MgGeN2 (P-6m2)

The starting structure is that of AlN (P6_3/mmc), with Al replaced by equal parts of Mg and Ge in one ordered arrangement.

Structure relaxed by PBEsol in the program GPAW. Relaxed separately: the machine-learned potential PET-OMat-S.

Computing times, on virtual CPUs of a shared server
Method | k-points | One run
PBEsol (GPAW) | 12×12×9 | 77 s on 2 CPUs
r2SCAN+D3(BJ) (VASP) | 12×12×9 | not given
PET-OMat-S | n/a | under 1 s on 1 CPU
One run is the wall time to compute the 4-atom cell from scratch, at fixed geometry with those k-points, plus any analysis of its bands, orbitals and charges, which differs between methods.

A machine-learned potential finds that this structure, once disturbed, distorts and gains at least 229 meV per atom. The density of states is a broadened average over interpolated bands, and can be 20% or more from the value at the Fermi level itself. The orbitals' densities at the program's own Fermi level add up to more than the PBEsol density of states. Two such values in three are over 10% too low, and some by half.

data_MgGeN2
_symmetry_space_group_name_H-M 'P-6m2'
_symmetry_Int_Tables_number 187
_cell_length_a 3.505
_cell_length_b 3.505
_cell_length_c 4.141
_cell_angle_alpha 90
_cell_angle_beta 90
_cell_angle_gamma 120
loop_
_atom_site_label
_atom_site_fract_x
_atom_site_fract_y
_atom_site_fract_z
N1 0.6667 0.3333 0
N2 0 0 0.5
Mg1 0.6667 0.3333 0.5
Ge1 0 0 0

Method | Formation energy (eV/atom) | Volume per atom (Å³) | Bulk modulus (GPa) | Density of states at E_F (states/eV per atom)
PBEsol | −0.232 | 11.01 | n/a | 0.07
PET-OMat-S | −0.177 | 11.39 | 139 | n/a

It has no band gap in PBEsol, and the states at the Fermi level are mainly N p.

A sample of this composition has been made, with a cell that fits Pna21 (quoted by Råsander et al., 2017).

At 0 K, PET-OMat-S finds it unstable, with imaginary vibration at the zone centre (down to 83i cm⁻¹).